Mn3FeZn2Al2 (Fmmm)

Mn3FeZn2Al2 was modelled from Fe2ZnAl (P4/mmm) by replacing 75% of the Fe by Mn in an ordered pattern.

How was it computed?
We optimised the atoms and lattice with plane-wave r2SCAN in our DFT code, keeping the symmetry. For comparison we relaxed it with PBEsol (our DFT code) and the machine-learned potential PET-OMat-S.

Computing times, on virtual CPUs of a shared AMD EPYC server
Method | k-points | One run
r2SCAN (our DFT code) | 9×9×9 | 2.1 min on 1 CPU
PBEsol (our DFT code) | 9×9×9 | 2.7 min on 1 CPU
r2SCAN-L (VASP) | 9×9×9 | not given
PET-OMat-S | n/a | under 1 s on 1 CPU
PBEsol+DMFT (w2dynamics) | 8×8×8 | not given
One run is the wall time to compute the 8-atom cell from scratch, at fixed geometry with those k-points, plus any analysis of its bands, orbitals and charges, which differs between methods. DMFT's k-points and times are for primitive cells, which can have fewer atoms, and one run covers its bands and all the iterations of its loop.

r2SCAN tends to overstate a metal's moments. The formation energy's elemental references include antiferromagnetic fcc Mn. Bulk Mn3FeZn2Al2 was computed with parallel spins. At its relaxed geometry under PBEsol, the lower of two antiparallel starts ends about 35 meV per magnetic atom higher, and no other order was tried. That test may not hold for r2SCAN, which finds much larger moments.

Where are the atoms?
data_Mn3FeZn2Al2
_symmetry_space_group_name_H-M 'Fmmm'
_symmetry_Int_Tables_number 69
_cell_length_a 7.49
_cell_length_b 7.511
_cell_length_c 7.573
_cell_angle_alpha 90
_cell_angle_beta 90
_cell_angle_gamma 90
loop_
_atom_site_label
_atom_site_fract_x
_atom_site_fract_y
_atom_site_fract_z
Al1 0.25 0.25 0
Mn1 0.25 0 0.25
Mn2 0 0 0.5
Fe1 0 0 0
Zn1 0 0.25 0.25

What does the calculation predict?
Formation energy (eV/atom): r2SCAN gives −0.182, PBEsol gives −0.092, PET-OMat-S gives −0.139
Spin moment per atom (μB): r2SCAN gives 1.42, PBEsol gives 1.20
Volume per atom (Å³): r2SCAN gives 13.32, PBEsol gives 12.55, PET-OMat-S gives 13.15
Bulk modulus (GPa): r2SCAN gives 116, PBEsol gives 141, PET-OMat-S gives 116

It has no band gap in r2SCAN. Dynamical mean-field theory (PBEsol+DMFT in w2dynamics; U = 6.6 eV and J = 0.82 eV on Fe d; U = 6 eV and J = 0.76 eV on Mn d) describes the paramagnet at 600 K. Such results depend on U and J. The paramagnet is a bad metal, in which d electrons of Mn scatter too strongly to form quasiparticles, so it has no mass enhancement. It has unscreened d moments of up to 2.9 μB.

What is known of its stability?
At 0 K, PBEsol finds no imaginary vibration at the zone centre. Its r2SCAN energy of mixing from Fe2ZnAl and Mn2ZnAl in the P4/mmm structure is −8 meV/atom.